Orthorhombic K2Li2SnTe4 from first principles

The starting structure is a calculated one, made by putting other elements into a structure from the Materials Project or the Crystallography Open Database and relaxing it with the learned potential PET-OMat.

The geometry is from PBEsol (GPAW, 550 eV cutoff) under symmetry constraints. Single-point runs followed with the hybrid HSE06 (VASP) and r2SCAN (VASP). Values from the machine-learned potential MACE-MPA-0+D3(BJ) follow a separate relaxation.

Computing times, on virtual CPUs of a shared Intel Xeon server
Method | k-points | One run
PBEsol (GPAW) | 4×4×4 | 2.8 min on 2 CPUs
r2SCAN (VASP) | 4×4×4 | not given
OFR2 (VASP) | 4×4×4 | not given
MVS (VASP) | 4×4×4 | not given
HSE06 (VASP) | 2×2×2 | not given
MACE-MPA-0+D3(BJ) | n/a | under 1 s on 1 CPU
One run is the wall time to compute the 9-atom cell from scratch, at fixed geometry with those k-points, plus any analysis of its bands, orbitals and charges, which differs between methods. Semilocal runs correct the energies, forces and stresses of HSE06 (VASP) for a coarse k-mesh, and a single run's time leaves them out.

Spin-orbit coupling is left out of the properties listed below, though the crystal holds Te. The HSE06 k-mesh is coarse, which can put its gap about 0.05 eV off.

data_K2Li2SnTe4
_symmetry_space_group_name_H-M 'Fmm2'
_symmetry_Int_Tables_number 42
_cell_length_a 12.171
_cell_length_b 12.26
_cell_length_c 7.396
_cell_angle_alpha 90
_cell_angle_beta 90
_cell_angle_gamma 90
loop_
_atom_site_label
_atom_site_fract_x
_atom_site_fract_y
_atom_site_fract_z
Li1 0 0.3849 0.3928
K1 0.25 0.25 0.4981
Sn1 0 0 0.4782
Te1 0.3267 0 0.2232
Te2 0 0.1778 0.2492

Sn has 4 Te at 2.76 to 2.78 Å.

Property | PBEsol | HSE06 | MACE-MPA-0+D3(BJ) | r2SCAN
Band gap (eV) | 0.95 | 1.71 | n/a | 1.30
Formation energy (eV/atom) | −0.772 | n/a | −0.804 | n/a
Volume per atom (Å³) | 30.66 | n/a | 30.86 | n/a
Bulk modulus (GPa) | 18 | n/a | 21 | n/a
Harmonic-mean electron mass (m_e) | 0.412 | 0.421 | n/a | 0.442
Harmonic-mean hole mass (m_e) | 0.62 | 0.62 | n/a | 0.66

In PBEsol the gap is indirect; the valence edge is mainly Te p; the conduction edge is mainly Te p and Sn s.

At 0 K, PBEsol finds no imaginary vibration at the zone centre.